Relaxed structures: BiSb3Se4Te2

In a sheet of BiSb3Se4Te2, one Te atom in 4 (next to 1 Bi and 5 Sb) was replaced by P, As or Br. All runs used one cell of 20 atoms, in which the atoms and the in-plane lattice relaxed.

P substituting for Te (next to 1 Bi and 5 Sb) in a sheet of BiSb3Se4Te2, 1 in 4, spin-polarized, relaxed in r2SCAN (VASP):
20
Lattice="0 -8.1412 0 7.2282 4.0706 0 0 0 20.223" pbc="T T F"
Se 1.253 -6.106 6.405
Se 4.705 -4.107 6.525
Se 4.705 0.036 6.525
Se 1.259 -2.035 6.559
Sb 2.406 -4.053 7.86
Sb 2.406 -0.018 7.86
Bi 5.95 -2.035 8.036
Bi 5.744 2.035 8.526
Te 3.6 -2.035 10.117
Te 0.069 -4.105 10.19
Te 0.069 0.034 10.19
P 3.757 2.035 10.44
Sb 4.816 -4.201 11.964
Sb 4.816 0.13 11.964
Sb 1.214 -2.035 12.298
Sb 1.146 -6.106 12.423
Se 6.027 2.035 13.639
Se 2.476 -4.073 13.705
Se 6.16 -2.035 13.727
Se 2.476 0.003 13.705

P substituting for Te (next to 1 Bi and 5 Sb) in a sheet of BiSb3Se4Te2, 1 in 4, spin-polarized, relaxed in PBEsol (VASP):
20
Lattice="0 -8.0824 0 7.075 4.0412 0 0 0 20.223" pbc="T T F"
Se 1.271 -6.062 6.507
Se 4.632 -4.077 6.532
Se 4.632 0.036 6.532
Se 1.251 -2.021 6.721
Bi 5.871 -2.021 8.038
Sb 2.389 -4.069 8.071
Sb 2.389 0.028 8.071
Bi 5.657 2.021 8.389
Te 3.519 -2.021 10.137
Te 0.072 -4.061 10.183
Te 0.072 0.02 10.183
P 3.565 2.021 10.296
Sb 4.665 -4.175 11.951
Sb 4.665 0.134 11.951
Sb 1.171 -6.062 12.256
Sb 1.184 -2.021 12.262
Se 5.935 -2.021 13.566
Se 5.874 2.021 13.635
Se 2.429 -4.054 13.687
Se 2.429 0.013 13.687

As substituting for Te (next to 1 Bi and 5 Sb) in a sheet of BiSb3Se4Te2, 1 in 4, spin-polarized, relaxed in r2SCAN (VASP):
20
Lattice="0 -8.1689 0 7.2238 4.0845 0 0 0 20.223" pbc="T T F"
Se 1.274 -6.127 6.431
Se 4.72 -4.109 6.522
Se 4.72 0.025 6.522
Se 1.308 -2.042 6.553
Sb 2.435 -4.079 7.874
Sb 2.435 -0.006 7.874
Bi 5.972 -2.042 8.092
Bi 5.781 2.042 8.429
Te 3.595 -2.042 10.129
Te 0.06 -4.106 10.195
Te 0.06 0.021 10.195
As 3.65 2.042 10.336
Sb 4.81 -4.188 11.963
Sb 4.81 0.103 11.963
Sb 1.198 -2.042 12.347
Sb 1.134 -6.127 12.42
Se 6.025 2.042 13.644
Se 2.453 -4.089 13.724
Se 6.123 -2.042 13.72
Se 2.453 0.005 13.724

As substituting for Te (next to 1 Bi and 5 Sb) in a sheet of BiSb3Se4Te2, 1 in 4, spin-polarized, relaxed in PBEsol (VASP):
20
Lattice="0 -8.1195 0 7.0758 4.0597 0 0 0 20.223" pbc="T T F"
Se 1.279 -6.09 6.525
Se 4.635 -4.083 6.525
Se 4.635 0.023 6.525
Se 1.279 -2.03 6.701
Sb 2.404 -4.095 8.082
Bi 5.88 -2.03 8.055
Sb 2.404 0.035 8.082
Bi 5.711 2.03 8.301
Te 3.522 -2.03 10.145
As 3.509 -6.09 10.242
Te 0.058 -4.072 10.184
Te 0.058 0.013 10.184
Sb 4.677 -4.161 11.993
Sb 4.677 0.101 11.993
Sb 1.165 -6.09 12.245
Sb 1.179 -2.03 12.261
Se 5.919 -2.03 13.59
Se 5.877 2.03 13.644
Se 2.406 -4.074 13.691
Se 2.406 0.014 13.691

Br substituting for Te (next to 1 Bi and 5 Sb) in a sheet of BiSb3Se4Te2, 1 in 4, spin-polarized, relaxed in r2SCAN (VASP):
20
Lattice="0 -8.3773 0 7.2387 4.1887 0 0 0 20.223" pbc="T T F"
Se 1.304 -6.283 6.469
Se 4.735 -4.19 6.524
Se 1.241 -2.094 6.544
Se 4.735 0.002 6.524
Sb 2.431 -4.231 7.812
Sb 2.431 0.042 7.812
Bi 6.053 2.094 8.085
Bi 5.97 -2.094 8.265
Br 3.629 2.094 10.112
Te 0.014 -4.176 10.202
Te 3.582 -2.094 10.157
Te 0.014 -0.012 10.202
Sb 4.921 -4.15 12.083
Sb 4.921 -0.039 12.083
Sb 1.268 -6.283 12.427
Sb 1.19 -2.094 12.482
Se 6.014 -2.094 13.574
Se 6.059 2.094 13.68
Se 2.318 -4.199 13.81
Se 2.318 0.011 13.81

Br substituting for Te (next to 1 Bi and 5 Sb) in a sheet of BiSb3Se4Te2, 1 in 4, spin-polarized, relaxed in PBEsol (VASP):
20
Lattice="0 -8.3057 0 7.0941 4.1528 0 0 0 20.223" pbc="T T F"
Se 4.677 -4.151 6.536
Se 4.677 -0.001 6.536
Se 1.28 -6.229 6.552
Se 1.271 -2.076 6.608
Sb 2.393 -4.173 7.973
Sb 2.393 0.02 7.973
Bi 5.933 2.076 8.078
Bi 5.901 -2.076 8.188
Br 3.532 -6.229 10.129
Te 0.034 -4.145 10.193
Te 3.495 -2.076 10.155
Te 0.034 -0.008 10.193
Sb 4.733 -4.14 12.141
Sb 4.733 -0.013 12.141
Sb 1.193 -6.229 12.284
Sb 1.157 -2.076 12.3
Se 5.87 -2.076 13.582
Se 2.328 -4.148 13.714
Se 2.328 -0.005 13.714
Se 5.885 2.076 13.665
